Relaxed structures: Cu3In2AlO6

In Cu3In2AlO6, every Al atom was replaced by Sc or Ga. Each began in the structure of Cu3In2AlO6, and the atoms and the lattice relaxed within its symmetry.

Cu3In2AlO6 (C2/m), relaxed in PBE (CP2K):
{"group": "C2/m", "cell": {"a": 15.096, "b": 3.187, "c": 6.826, "beta": 108.5}, "sites": [["Al", "2a", 0, 0, 0], ["Cu", "2c", 0, 0, 0.5], ["Cu", "4i", 0.1545, 0.5, 0.8182], ["In", "4i", 0.1637, 0.5, 0.3206], ["O", "4i", 0.0601, 0, 0.2943], ["O", "4i", 0.0808, 0.5, 0.9904], ["O", "4i", 0.2341, 0.5, 0.6594]]}

Cu3In2ScO6 (C2/m), relaxed in PBEsol (Quantum ESPRESSO):
{"group": "C2/m", "cell": {"a": 14.808, "b": 3.26, "c": 6.873, "beta": 107.06}, "sites": [["Cu", "2c", 0, 0, 0.5], ["Cu", "4i", 0.1631, 0.5, 0.8312], ["In", "4i", 0.1662, 0.5, 0.3312], ["O", "4i", 0.0679, 0, 0.318], ["O", "4i", 0.0921, 0.5, 0.0057], ["O", "4i", 0.2359, 0.5, 0.6583], ["Sc", "2a", 0, 0, 0]]}

Cu3In2ScO6 (C2/m), relaxed in PBE (CP2K):
{"group": "C2/m", "cell": {"a": 15.09, "b": 3.329, "c": 6.99, "beta": 106.71}, "sites": [["Cu", "2c", 0, 0, 0.5], ["Cu", "4i", 0.1626, 0.5, 0.8307], ["In", "4i", 0.166, 0.5, 0.3305], ["O", "4i", 0.0674, 0, 0.3156], ["O", "4i", 0.0908, 0.5, 0.005], ["O", "4i", 0.2361, 0.5, 0.6578], ["Sc", "2a", 0, 0, 0]]}

Cu3In2GaO6 (C2/m), relaxed in PBE (CP2K):
{"group": "C2/m", "cell": {"a": 15.106, "b": 3.255, "c": 6.903, "beta": 108.22}, "sites": [["Cu", "2c", 0, 0, 0.5], ["Cu", "4i", 0.1573, 0.5, 0.82], ["Ga", "2a", 0, 0, 0], ["In", "4i", 0.1646, 0.5, 0.3231], ["O", "4i", 0.0637, 0, 0.3046], ["O", "4i", 0.0857, 0.5, 0.995], ["O", "4i", 0.235, 0.5, 0.6579]]}

Cu3In2GaO6 (C2/m), held on the lattice of Cu3In2AlO6, relaxed in PBEsol (Quantum ESPRESSO):
{"group": "C2/m", "cell": {"a": 14.829, "b": 3.124, "c": 6.722, "beta": 108.71}, "sites": [["Cu", "2c", 0, 0, 0.5], ["Cu", "4i", 0.1566, 0.5, 0.8187], ["Ga", "2a", 0, 0, 0], ["In", "4i", 0.1647, 0.5, 0.3233], ["O", "4i", 0.0637, 0, 0.3073], ["O", "4i", 0.0856, 0.5, 0.9933], ["O", "4i", 0.2346, 0.5, 0.6595]]}

Cu3In2GaO6 (C2/m), held on the lattice of Cu3In2AlO6, relaxed in PBE (CP2K):
{"group": "C2/m", "cell": {"a": 15.097, "b": 3.188, "c": 6.826, "beta": 108.5}, "sites": [["Cu", "2c", 0, 0, 0.5], ["Cu", "4i", 0.1568, 0.5, 0.8193], ["Ga", "2a", 0, 0, 0], ["In", "4i", 0.1646, 0.5, 0.323], ["O", "4i", 0.0638, 0, 0.3061], ["O", "4i", 0.085, 0.5, 0.9932], ["O", "4i", 0.2349, 0.5, 0.6595]]}
